Relaxed structures: MoNi5

In MoNi5, one Mo atom in 6 was replaced by V or W. All runs used one cell of 36 atoms, in which the atoms and the lattice relaxed.

MoNi5 (P-62m), relaxed in HSE06:
{"group": "P-62m", "cell": {"a": 4.362, "c": 4.041}, "sites": [["Mo", "1a", 0, 0, 0], ["Ni", "2c", "1/3", "2/3", 0], ["Ni", "3g", 0, 0.6607, 0.5]]}

V substituting for Mo in MoNi5 (P-62m), 1 in 6, relaxed in r2SCAN:
{"group": "P-6m2", "cell": {"a": 7.541, "c": 8.112}, "sites": [["Mo", "1b", 0, 0, 0.5], ["Mo", "1c", "1/3", "2/3", 0], ["Mo", "1d", "1/3", "2/3", 0.5], ["Mo", "1e", "2/3", "1/3", 0], ["Mo", "1f", "2/3", "1/3", 0.5], ["Ni", "6l", 0.3314, 0.0004, 0], ["Ni", "6m", 0.0003, 0.3332, 0.5], ["Ni", "6n", 0.1038, 0.5519, 0.2494], ["Ni", "6n", 0.1139, 0.2278, 0.2478], ["Ni", "6n", 0.437, 0.2185, 0.2498], ["V", "1a", 0, 0, 0]]}

V substituting for Mo in MoNi5 (P-62m), 1 in 6, relaxed in PBEsol:
{"group": "P-6m2", "cell": {"a": 7.521, "c": 8.088}, "sites": [["Mo", "1b", 0, 0, 0.5], ["Mo", "1c", "1/3", "2/3", 0], ["Mo", "1d", "1/3", "2/3", 0.5], ["Mo", "1e", "2/3", "1/3", 0], ["Mo", "1f", "2/3", "1/3", 0.5], ["Ni", "6l", 0.3315, 0.0004, 0], ["Ni", "6m", 0.0003, 0.3332, 0.5], ["Ni", "6n", 0.1043, 0.5521, 0.2494], ["Ni", "6n", 0.1136, 0.2273, 0.2478], ["Ni", "6n", 0.4374, 0.2187, 0.2498], ["V", "1a", 0, 0, 0]]}

V substituting for Mo in MoNi5 (P-62m), 1 in 6, relaxed in HSE06:
{"group": "P-6m2", "cell": {"a": 7.541, "c": 8.061}, "sites": [["Mo", "1b", 0, 0, 0.5], ["Mo", "1c", "1/3", "2/3", 0], ["Mo", "1d", "1/3", "2/3", 0.5], ["Mo", "1e", "2/3", "1/3", 0], ["Mo", "1f", "2/3", "1/3", 0.5], ["Ni", "6l", 0.3314, 0.0004, 0], ["Ni", "6m", 0.0003, 0.3332, 0.5], ["Ni", "6n", 0.1067, 0.5534, 0.2494], ["Ni", "6n", 0.1126, 0.2253, 0.2479], ["Ni", "6n", 0.44, 0.22, 0.2498], ["V", "1a", 0, 0, 0]]}

W substituting for Mo in MoNi5 (P-62m), 1 in 6, relaxed in r2SCAN:
{"group": "P-6m2", "cell": {"a": 7.558, "c": 8.134}, "sites": [["Mo", "1b", 0, 0, 0.5], ["Mo", "1c", "1/3", "2/3", 0], ["Mo", "1d", "1/3", "2/3", 0.5], ["Mo", "1e", "2/3", "1/3", 0], ["Mo", "1f", "2/3", "1/3", 0.5], ["Ni", "6l", 0.3334, 0.0002, 0], ["Ni", "6m", 0, 0.3333, 0.5], ["Ni", "6n", 0.1041, 0.552, 0.25], ["Ni", "6n", 0.1146, 0.2293, 0.2497], ["Ni", "6n", 0.4376, 0.2188, 0.2501], ["W", "1a", 0, 0, 0]]}

W substituting for Mo in MoNi5 (P-62m), 1 in 6, relaxed in PBEsol:
{"group": "P-6m2", "cell": {"a": 7.539, "c": 8.11}, "sites": [["Mo", "1b", 0, 0, 0.5], ["Mo", "1c", "1/3", "2/3", 0], ["Mo", "1d", "1/3", "2/3", 0.5], ["Mo", "1e", "2/3", "1/3", 0], ["Mo", "1f", "2/3", "1/3", 0.5], ["Ni", "6l", 0.3335, 0.0002, 0], ["Ni", "6m", 0.3333, 0, 0.5], ["Ni", "6n", 0.1045, 0.5523, 0.2501], ["Ni", "6n", 0.1145, 0.2289, 0.2498], ["Ni", "6n", 0.438, 0.219, 0.2501], ["W", "1a", 0, 0, 0]]}

W substituting for Mo in MoNi5 (P-62m), 1 in 6, relaxed in HSE06:
{"group": "P-6m2", "cell": {"a": 7.559, "c": 8.082}, "sites": [["Mo", "1b", 0, 0, 0.5], ["Mo", "1c", "1/3", "2/3", 0], ["Mo", "1d", "1/3", "2/3", 0.5], ["Mo", "1e", "2/3", "1/3", 0], ["Mo", "1f", "2/3", "1/3", 0.5], ["Ni", "6l", 0.3335, 0.0002, 0], ["Ni", "6m", 0.3333, 0, 0.5], ["Ni", "6n", 0.1071, 0.5535, 0.2501], ["Ni", "6n", 0.1132, 0.2265, 0.2498], ["Ni", "6n", 0.4406, 0.2203, 0.2501], ["W", "1a", 0, 0, 0]]}
